Relaxed structures: SnCO4

Films of SnCO4 with (100) faces were cut to different thicknesses. Each has the bulk's composition, and bare surfaces. Indices refer to the conventional cell of the ordered crystal (I-4). The in-plane lattice was held at the bulk's, and all atoms relaxed.

The (100) surface of SnCO4 (I-4), 4.8 Å film, relaxed in PBE (VASP):
12
Lattice="4.842 0 0 0 6.7252 0 0 0 17.1193" pbc="T T F"
O 1.375 1.641 6.764
O 4.425 2.973 7.242
C 0.372 1.88 7.652
O 4.213 0.81 7.858
Sn 2.739 2.36 8.107
O 1.483 5.468 8.167
O 0.938 2.105 8.952
Sn 4.524 5.723 9.013
O 3.05 4.173 9.261
C 2.049 5.242 9.467
O 2.838 6.335 9.878
O 1.046 5.003 10.355

The (100) surface of SnCO4 (I-4), 7.3 Å film, relaxed in PBE (VASP):
18
Lattice="4.842 0 0 0 6.7252 0 0 0 19.5402" pbc="T T F"
O 1.803 1.494 7.044
O 0.01 2.854 7.238
C 0.736 1.826 7.786
O 4.564 0.815 8.151
Sn 3.179 2.471 8.263
O 1.716 5.922 8.86
O 3.387 4.452 9.003
O 1.325 2.254 9.108
C 2.421 5.133 9.77
Sn 0 6.174 9.77
O 3.517 2.254 10.433
O 1.455 4.452 10.537
O 3.126 5.922 10.68
Sn 1.663 2.471 11.277
O 0.278 0.815 11.389
C 4.106 1.826 11.754
O 4.832 2.854 12.302
O 3.039 1.494 12.496

The (100) surface of SnCO4 (I-4), 9.7 Å film, relaxed in PBE (VASP):
24
Lattice="4.842 0 0 0 6.7252 0 0 0 21.9611" pbc="T T F"
O 2.485 2.893 6.51
O 0.239 3.016 6.752
C 1.413 2.734 7.195
Sn 3.708 2.445 8.199
O 4.046 0.52 8.25
O 1.542 2.282 8.429
O 1.651 5.377 9.119
O 3.622 4.233 9.183
Sn 4.725 6.1 9.692
C 2.45 4.731 10.051
O 1.752 3.795 10.715
O 3.152 5.589 10.905
O 4.111 2.226 11.056
O 0.669 0.432 11.246
C 4.813 1.368 11.911
Sn 2.538 2.737 12.269
O 3.641 0.871 12.778
O 0.77 2.015 12.843
O 0.879 5.644 13.532
O 3.217 3.883 13.711
Sn 3.555 5.807 13.762
C 1.008 6.096 14.766
O 2.182 6.379 15.209
O 4.778 6.256 15.451
